Li2BiNbS6 (R-3)

Li2BiNbS6 was modelled from Li2TaNbO6 (R-3; itself made from LiNbO3 by substitution) by replacing O by S, then replacing Ta by Bi.

Method
We optimised the atoms and lattice with plane-wave PBEsol in VASP, keeping the symmetry. For comparison we relaxed it with the machine-learned potential SevenNet-l3i5.

Computing times, on virtual CPUs of a shared server
Method | k-points | One run
PBEsol (VASP) | 6×6×6 | 2.3 min on 4 CPUs
r2SCAN (VASP) | 6×6×6 | 6 min on 8 CPUs
SevenNet-l3i5 | n/a | under 1 s on 1 CPU
One run is the wall time to compute the 10-atom cell from scratch, at fixed geometry with those k-points, plus any analysis of its bands, orbitals and charges, which differs between methods.

A machine-learned potential finds that this structure, once disturbed, distorts and gains at least 161 meV per atom. The formation energy's elemental references include the S8 molecule.

Structure
{"space_group": "R-3 (No. 148, hexagonal axes)", "abc_angstrom": [6.297, 6.297, 17.917], "angles": [90, 90, 120], "sites": [["Li", "6c", 0, 0, 0.1802], ["S", "18f", 0.0158, 0.3503, 0.243], ["Nb", "3b", 0, 0, 0.5], ["Bi", "3a", 0, 0, 0]]}

Nb has 6 S at 2.42 Å.

Properties
Formation energy (eV/atom): PBEsol gives −0.589, SevenNet-l3i5 gives −0.582
Volume per atom (Å³): PBEsol gives 20.51, SevenNet-l3i5 gives 21.39
Bulk modulus (GPa): SevenNet-l3i5 gives 22

It has no band gap in PBEsol.

Stability
At 0 K, SevenNet-l3i5 finds it unstable, with imaginary vibration at the zone centre (down to 69i cm⁻¹).